Mg2Ga3 (R-3m)

This crystal was modelled from Mg2In3 (R-3m) by replacing In by Ga.

Method
We optimised the atoms and lattice with plane-wave PBEsol, keeping the symmetry. For comparison we relaxed it with the hybrid HSE06 and the machine-learned potential PET-OMat-S.

Computing times, on virtual CPUs of a shared AMD EPYC server
Method | k-points | One run
PBEsol | 13×13×13 | 48 s on 1 CPU
r2SCAN | 13×13×13 | 44 s on 1 CPU
HSE06 | 11×11×11 | 40 s on 12 CPUs
PET-OMat-S | n/a | under 1 s on 1 CPU
One run is the wall time to compute the 5-atom cell from scratch, at fixed geometry with those k-points, plus any analysis of its bands, orbitals and charges, which differs between methods.

A machine-learned potential finds that this structure, once disturbed, distorts and gains at least 10 meV per atom. PBEsol: This metal's shear constants change too much with the k-mesh or smearing to give. HSE06 tends to make a metal's bands too wide and its moments too large, so a GGA is often nearer to measurement. The density of states is a broadened average over interpolated bands, and can be 20% or more from the value at the Fermi level itself.

Structure
The crystal is trigonal (R-3m). Its primitive cell in fractional coordinates:
a, b, c = 3.153, 3.153, 11.029 Å; α, β, γ = 98.22°, 98.22°, 60°
Mg 0.401 0.401 0.2029
Mg 0.599 0.599 0.7971
Ga 0 0 0
Ga 0.1972 0.1972 0.5917
Ga 0.8028 0.8028 0.4083

Properties
Property | PBEsol | HSE06 | PET-OMat-S
Formation energy (eV/atom) | −0.093 | −0.074 | −0.066
Volume per atom (Å³) | 18.73 | 19.17 | 19.68
Bulk modulus (GPa) | 54 | n/a | 39
Density of states at E_F (states/eV per atom) | 0.33 | 0.32 | n/a
Highest phonon at Γ (cm⁻¹) | 266 | 267 | 252

It has no band gap in PBEsol, and the states at the Fermi level are mainly Ga p. It has none in HSE06 either.

Stability
At 0 K, PBEsol finds no imaginary vibration at the zone centre, though PET-OMat-S finds it unstable, with imaginary vibration in a supercell of 80 atoms (down to 45i cm⁻¹).